Crystal record: TiV2NbS8 (Pm)

TiV2NbS8 was modelled from TiV2NbO8 (Pm; itself made from VO2 by substitution) by replacing O by S.

How was it computed?
Quantum ESPRESSO relaxed the cell in PBEsol, with GBRV 1.5 ultrasoft PBEsol pseudopotentials, cutoffs of 40 Ry for the orbitals and 320 Ry for the density, and Gaussian smearing of 0.1 eV. That geometry also served for r2SCAN (VASP).

Computing times, on virtual CPUs of a shared server
Method | k-points | One run
PBEsol (Quantum ESPRESSO) | 4×6×3 | 3.5 min on 8 CPUs
r2SCAN (VASP) | 4×6×3 | not given
One run is the wall time to compute the 12-atom cell from scratch, at fixed geometry with those k-points, plus any analysis of its bands, orbitals and charges, which differs between methods.

An atom moved by 1.4 Å as the cell relaxed, so its bonds may not be those that it was built with. The cell's proportions changed by 51% as it relaxed. The formation energy's elemental references include the S8 molecule. The spins were started parallel, and another order may lie lower.

Where are the atoms?
The crystal is monoclinic, Pm (No. 6), with a = 4.757 Å, b = 4.719 Å, c = 9.652 Å, β = 91.3°. Its sites are S 1b (0.914, 1/2, 0.138), 1a (0.430, 0, 0.141), 1b (0.907, 1/2, 0.630), 1a (0.926, 0, 0.879), 1b (0.411, 1/2, 0.369), 1a (0.901, 0, 0.360), 1b (0.430, 1/2, 0.868), 1a (0.424, 0, 0.616); Ti 1b (0.390, 1/2, 0.609); V 1a (0.969, 0, 0.119), 1a (0.356, 0, 0.380); Nb 1b (0.941, 1/2, 0.893).

What does the calculation predict?
Formation energy (eV/atom): PBEsol gives −0.895
Spin moment per atom (μB): PBEsol gives 0.10, r2SCAN gives 0.20
Volume per atom (Å³): PBEsol gives 18.05

It has no band gap in PBEsol.